Crystal record: FeCo5Ge2 (I4/mmm)

This crystal was derived from Fe3Ge (Pm-3m) by replacing 83.3% of the Fe by Co in an ordered pattern.

How was it computed?
PBEsol: plane-wave DFT, gave the structure
MACE-MPA-0: machine-learned potential, relaxed for itself

Computing times, on virtual CPUs of a shared AMD EPYC server
Method | k-points | One run
PBEsol | 11×11×11 | 2.2 min on 1 CPU
MACE-MPA-0 | n/a | under 1 s on 1 CPU
PBEsol+DMFT (w2dynamics) | 12×12×12 | not given
One run is the wall time to compute the 8-atom cell from scratch, at fixed geometry with those k-points, plus any analysis of its bands, orbitals and charges, which differs between methods. DMFT's k-points and times are for primitive cells, which can have fewer atoms, and one run covers its bands and all the iterations of its loop.

The density of states is a broadened average over interpolated bands, and can be 20% or more from the value at the Fermi level itself. Bulk FeCo5Ge2 was computed with parallel spins. At its relaxed geometry under PBEsol, one antiparallel start ends within 15 meV per magnetic atom, so the true order is left open.

What does the calculation predict?
Property | Method and value
Formation energy (eV/atom) | PBEsol gives −0.105, MACE-MPA-0 gives −0.073
Spin moment per atom (μB) | PBEsol gives 0.87
Volume per atom (Å³) | PBEsol gives 11.00, MACE-MPA-0 gives 11.52
Bulk modulus (GPa) | PBEsol gives 214, MACE-MPA-0 gives 195
Density of states within 0.4 eV of E_F (states/eV per atom) | PBEsol gives 1.36
Shear modulus (GPa) | PBEsol gives 69, MACE-MPA-0 gives 60
Debye temperature from elasticity (K) | PBEsol gives 410, MACE-MPA-0 gives 384

It has no band gap in PBEsol, and the states at the Fermi level are mainly Co d. r2SCAN in a DFT program has no result, as it relaxes the crystal to another structure. Dynamical mean-field theory (PBEsol+DMFT in w2dynamics; U = 7.3 eV and J = 0.88 eV on Co d; U = 6.6 eV and J = 0.82 eV on Fe d) describes the paramagnet at 600 K. Such results depend on U and J. The paramagnet is a metal whose carriers scatter off the localised d electrons of Fe, so no mass enhancement is given. It has unscreened d moments of up to 2.0 μB.

What is known of its stability?
At 0 K, PBEsol finds no imaginary vibration at the zone centre.

Where are the atoms?
The crystal is tetragonal (I4/mmm). Its primitive cell in extended XYZ format, in Å:
8
Lattice="3.6031 0 3.3906 0 3.6031 3.3906 -3.6031 0 3.3906" pbc="T T T"
Co 0 1.802 1.695
Co 0 1.802 5.086
Co 1.802 0 1.695
Co -1.802 0 1.695
Co -1.802 1.802 3.391
Fe 1.802 1.802 3.391
Ge 0 0 0
Ge 0 0 3.391